Relaxed structures: Ti3Se2O4

One point defect at a time was put into Ti3Se2O4: O vacancy (site 2 of 3); O interstitial. The perfect cell has 27 atoms. Its lattice was held, and the atoms relaxed.

A neutral O vacancy (site 2 of 3) in Ti3Se2O4 (C2), 27-atom cell, relaxed in PBE:
{"group": "C2", "cell": {"a": 14.378, "b": 11.403, "c": 9.301, "beta": 116.42}, "sites": [["O", "2a", 0, 0.9384, 0], ["O", "4c", 0.0576, 0.3412, 0.8112], ["O", "4c", 0.1124, 0.8383, 0.5736], ["O", "4c", 0.1683, 0.4217, 0.2992], ["O", "4c", 0.1712, 0.9563, 0.3486], ["O", "4c", 0.2162, 0.8406, 0.1013], ["Se", "4c", 0.0055, 0.6445, 0.7352], ["Se", "4c", 0.1393, 0.1392, 0.6156], ["Se", "4c", 0.2061, 0.1392, 0.095], ["Ti", "2b", 0, 0.7443, 0.5], ["Ti", "4c", 0.0304, 0.4541, 0.1874], ["Ti", "4c", 0.1384, 0.9537, 0.1348], ["Ti", "4c", 0.171, 0.2499, 0.8548], ["Ti", "4c", 0.1972, 0.9514, 0.5591]]}

A neutral O interstitial in Ti3Se2O4 (C2), 27-atom cell, relaxed in PBE:
28
Lattice="6.297 0.4958 -6.6548 -3.5779 -5.2055 -6.6548 -3.0728 5.3222 -6.982" pbc="T T T"
Se -0.022 -0.888 -17.376
Ti 1.387 -1.828 -15.597
O 1.836 -0.528 -14.377
Se -1.77 1.26 -14.302
Ti 2.872 0.456 -13.265
Ti -3.458 0.069 -12.992
O 0.759 4.486 -12.654
O 1.929 1.727 -12.359
O -4.505 1.329 -12.107
O -2.482 -1.038 -11.924
Ti 1.435 3.279 -11.499
Ti -1.865 -2.43 -10.827
O 0.183 3.021 -10.163
O 2.742 -2.282 -9.862
O -0.29 -2.101 -9.835
O -3.279 -2.658 -9.717
Ti -1.154 3.105 -8.923
Ti 1.238 -2.11 -8.81
Se 4.348 0.889 -8.662
Se -1.643 0.901 -8.046
Se 2.781 2.579 -7.684
O 1.573 -0.72 -7.621
O -0.801 4.279 -7.589
Ti 2.647 0.308 -6.544
O -2.609 -1.249 -5.497
O 1.864 1.218 -5.125
Ti -2.1 -2.513 -4.298
Se -0.143 -1.479 -3.111
